Relaxed structures: Hf3PdNiAuAl3

One point defect at a time was put into Hf3PdNiAuAl3: Hf-on-Al antisite; Hf vacancy; Pd-on-Hf antisite. The perfect cell has 27 atoms. Its lattice was held, and the atoms relaxed.

Hf3PdNiAuAl3 (P3), relaxed in r2SCAN:
{"group": "P3", "cell": {"a": 6.69, "c": 3.947}, "sites": [["Al", "3d", 0.0029, 0.2386, 0.5], ["Au", "1c", "2/3", "1/3", 0.4999], ["Hf", "3d", 0.0063, 0.5997, 0], ["Ni", "1a", 0, 0, 0.0002], ["Pd", "1b", "1/3", "2/3", 0.4999]]}

Hf3PdNiAuAl3 (P3), relaxed in PBEsol:
{"group": "P3", "cell": {"a": 6.757, "c": 3.818}, "sites": [["Al", "3d", 0.0017, 0.7625, 0.4999], ["Au", "1c", "2/3", "1/3", 0.5001], ["Hf", "3d", 0.008, 0.4048, 0], ["Ni", "1a", 0, 0, 0.9999], ["Pd", "1b", "1/3", "2/3", 0.5002]]}

A neutral Hf-on-Al antisite in Hf3PdNiAuAl3 (P3), 27-atom cell, relaxed in r2SCAN:
27
Lattice="6.6902 0 3.947 -3.3451 5.7939 3.947 -3.3451 -5.7939 3.947" pbc="T T T"
Al -0.811 -1.379 2.011
Al 1.583 -0.022 1.985
Al -0.772 1.378 1.969
Hf -2.057 -3.488 3.893
Hf 1.429 -2.314 3.92
Hf -2.731 0.021 3.896
Hf 4.045 -0.035 3.936
Hf -1.982 3.501 3.94
Ni -3.341 5.776 3.949
Ni -0.01 0.009 3.95
Hf 1.278 2.303 3.998
Au 0.007 -3.899 5.937
Pd -3.373 -1.941 5.923
Pd 3.333 -1.941 5.906
Hf -0.842 -1.392 5.939
Al 1.625 0.004 5.916
Al -0.788 1.428 5.933
Au -3.34 1.914 5.923
Au 3.359 1.93 5.9
Pd -0.01 3.853 5.929
Hf 1.44 -2.328 7.928
Ni 0.021 0.044 7.889
Hf 1.345 2.383 7.895
Hf -2.762 0.004 7.958
Al -0.803 -1.372 9.807
Al 1.589 -0.018 9.864
Al -0.778 1.375 9.864

A neutral Hf-on-Al antisite in Hf3PdNiAuAl3 (P3), 27-atom cell, relaxed in PBEsol:
27
Lattice="6.7566 0 3.8183 -3.3783 5.8514 3.8183 -3.3783 -5.8514 3.8183" pbc="T T T"
Al -0.818 -1.401 1.95
Al 1.611 -0.017 1.917
Al -0.795 1.402 1.899
Hf -2.089 -3.527 3.768
Hf 1.433 -2.318 3.794
Hf -2.734 0.008 3.772
Ni -0.006 0.02 3.82
Hf 4.104 -0.049 3.807
Hf -2.01 3.556 3.813
Ni -3.378 5.833 3.819
Hf 1.265 2.311 3.869
Pd -3.399 -1.964 5.735
Pd 3.376 -1.962 5.703
Al 1.648 -0.009 5.722
Al -0.825 1.431 5.744
Au -3.38 1.939 5.72
Au 3.385 1.947 5.699
Pd -0.011 3.882 5.733
Au 0.003 -3.938 5.753
Hf -0.842 -1.416 5.756
Ni 0.036 0.061 7.638
Hf 1.339 2.387 7.637
Hf 1.462 -2.318 7.668
Hf -2.761 0.008 7.696
Al -0.812 -1.396 9.473
Al 1.618 -0.015 9.55
Al -0.798 1.397 9.548

A neutral Hf vacancy in Hf3PdNiAuAl3 (P3), 27-atom cell, relaxed in r2SCAN:
26
Lattice="6.6902 0 3.947 -3.3451 5.7939 3.947 -3.3451 -5.7939 3.947" pbc="T T T"
Ni -0.012 0.004 0.016
Al -0.796 -1.378 1.975
Al 1.58 -0.017 1.975
Al -0.753 1.413 1.97
Hf -1.967 -3.491 3.89
Ni 0.061 -0.004 3.93
Hf -1.889 3.548 3.892
Hf 1.391 -2.309 3.954
Hf 3.977 -0.033 3.999
Hf 1.326 2.358 3.953
Au -3.305 1.834 5.742
Pd -3.325 -1.858 5.79
Au -0.002 -3.881 5.925
Al -0.815 -1.361 5.868
Al -0.772 1.386 5.879
Pd -0.002 3.882 5.927
Pd 3.333 -1.882 6.036
Al 1.552 -0.017 5.963
Au 3.352 1.845 6.088
Hf 1.322 -2.33 7.935
Hf -2.686 -0.03 7.859
Ni -0.054 -0.004 7.901
Hf 1.236 2.371 7.94
Al 1.547 -0.01 9.826
Al -0.823 -1.377 9.92
Al -0.797 1.387 9.913

A neutral Hf vacancy in Hf3PdNiAuAl3 (P3), 27-atom cell, relaxed in PBEsol:
26
Lattice="6.7566 0 3.8183 -3.3783 5.8514 3.8183 -3.3783 -5.8514 3.8183" pbc="T T T"
Ni -0.025 0.01 0.038
Al 1.64 -0.008 1.891
Al -0.82 -1.395 1.956
Al -0.768 1.432 1.957
Hf -1.972 -3.555 3.75
Hf 1.421 -2.347 3.807
Ni 0.19 0.002 3.808
Hf 1.376 2.399 3.828
Hf -1.884 3.619 3.761
Hf 3.992 -0.027 3.918
Pd -3.359 -1.88 5.54
Au -3.34 1.848 5.458
Al -0.833 -1.384 5.608
Al -0.793 1.405 5.621
Au 0.007 -3.921 5.721
Pd 0.006 3.928 5.725
Al 1.601 -0.022 5.839
Al 2.531 4.459 5.801
Pd 3.354 -1.915 5.903
Au 3.382 1.863 5.993
Hf -2.713 -0.025 7.548
Ni -0.107 -0.007 7.624
Hf 1.284 -2.369 7.698
Hf 1.179 2.401 7.693
Al 1.567 -0.007 9.459
Al -0.832 1.394 9.606

A neutral Pd-on-Hf antisite in Hf3PdNiAuAl3 (P3), 27-atom cell, relaxed in r2SCAN:
27
Lattice="6.6902 0 3.947 -3.3451 5.7939 3.947 -3.3451 -5.7939 3.947" pbc="T T T"
Al 1.594 -0.014 1.943
Al -0.856 -1.336 2.049
Al -0.811 1.37 2.048
Hf -2.052 -3.465 3.943
Hf 1.436 -2.34 3.937
Pd -2.364 -0.034 3.947
Ni 0.236 -0.001 3.949
Hf 1.361 2.373 3.947
Hf -1.983 3.515 3.947
Hf 3.957 -0.034 3.984
Ni 6.639 0.011 3.975
Al -0.856 -1.34 5.821
Al -0.818 1.356 5.836
Au -0.009 -3.849 5.896
Pd -3.393 -1.94 5.9
Au -3.385 1.926 5.891
Pd -0.011 3.853 5.89
Pd 3.317 -1.939 5.962
Al 1.61 -0.022 6.014
Au 3.326 1.918 5.972
Hf 1.358 -2.319 7.903
Hf -2.73 -0.041 7.851
Ni -0.066 -0.006 7.871
Hf 1.273 2.356 7.898
Al 1.565 -0.015 9.81
Al -0.837 -1.359 9.895
Al -0.809 1.376 9.879

A neutral Pd-on-Hf antisite in Hf3PdNiAuAl3 (P3), 27-atom cell, relaxed in PBEsol:
27
Lattice="6.7566 0 3.8183 -3.3783 5.8514 3.8183 -3.3783 -5.8514 3.8183" pbc="T T T"
Al 1.634 -0.003 1.869
Al -0.874 -1.359 2.003
Al -0.835 1.385 2.015
Hf -2.091 -3.508 3.817
Hf 1.458 -2.358 3.794
Pd -2.375 -0.048 3.82
Ni 0.261 -0.002 3.827
Hf 1.387 2.397 3.816
Hf -2.012 3.578 3.822
Hf 3.998 -0.034 3.867
Ni 6.694 0.017 3.856
Al -0.866 -1.37 5.611
Al -0.838 1.374 5.616
Au -0.004 -3.891 5.689
Pd -3.429 -1.97 5.714
Au -3.423 1.949 5.678
Pd -0.007 3.9 5.681
Pd 3.345 -1.971 5.776
Au 3.356 1.944 5.81
Al 1.668 -0.022 5.856
Hf -2.738 -0.043 7.577
Ni -0.075 -0.008 7.6
Hf 1.249 2.384 7.64
Hf 1.36 -2.347 7.652
Al 1.597 -0.01 9.465
Al -0.849 -1.375 9.574
Al -0.832 1.388 9.557
